Crystal record: Sn4CdTe5 (P-6m2)

This crystal was built from Mg4CdTe5 (P3m1) by replacing Mg by Sn.

VASP relaxed the cell in r2SCAN, with PBE PAW potentials (Cd, Sn_d, Te), a 450 eV cutoff, Gaussian smearing of 0.1 eV. That geometry also served for TASK (VASP). A copy was also relaxed with PBEsol (VASP) and the machine-learned potential PET-MAD-S 1.6.

Computing times, on virtual CPUs of a shared Intel Xeon server
Method | k-points | One run
r2SCAN (VASP) | 9×9×1 | not given
r2SCAN (GPAW) | 9×9×1 | 37 min on 8 CPUs
PBEsol (VASP) | 9×9×1 | not given
TASK (VASP) | 9×9×1 | not given
HSE06 (VASP) | 8×8×1 | not given
PET-MAD-S 1.6 | n/a | under 1 s on 1 CPU
One run is the wall time to compute the 20-atom cell from scratch, at fixed geometry with those k-points, plus any analysis of its bands, orbitals and charges, which differs between methods. HSE06 (VASP) takes its exact exchange from every second k-point along each axis.

The cell's proportions changed by 37% as it relaxed. A machine-learned potential finds that this structure, once disturbed, distorts and gains at least 92 meV per atom. TASK is a meta-GGA for band gaps, whose exchange depends strongly on the kinetic energy density, with LDA correlation. The density of states is a broadened average over interpolated bands, and can be 20% or more from the value at the Fermi level itself.

Property | Method and value
Formation energy (eV/atom) | r2SCAN gives −0.164, PBEsol gives −0.137, PET-MAD-S 1.6 gives −0.174
Volume per atom (Å³) | r2SCAN gives 39.00, PBEsol gives 37.72, PET-MAD-S 1.6 gives 38.72
Density of states within 0.4 eV of E_F (states/eV per atom) | r2SCAN gives 0.14, PBEsol gives 0.19, TASK gives 0.08

It has no band gap in r2SCAN, and the states at the Fermi level are mainly Te p and Sn s.

At 0 K, PET-MAD-S 1.6 finds almost no stiffness against one strain.

The crystal is hexagonal (P-6m2). Its primitive cell in extended XYZ format, in Å:
20
Lattice="5.3373 0 0 -2.6687 4.6223 0 0 0 31.6183" pbc="T T T"
Sn 0 0 0.307
Sn 0 0 6.741
Sn 0 0 13.153
Sn 0 0 19.333
Sn 0 0 25.514
Sn 0 3.082 3.524
Sn 0 3.082 9.917
Sn 0 3.082 28.749
Cd 0 3.082 16.262
Cd 0 3.082 22.405
Te 0 0 3.524
Te 0 0 9.938
Te 0 0 16.243
Te 0 0 22.423
Te 0 0 28.729
Te 0 3.082 0.316
Te 0 3.082 6.732
Te 0 3.082 13.209
Te 0 3.082 19.333
Te 0 3.082 25.457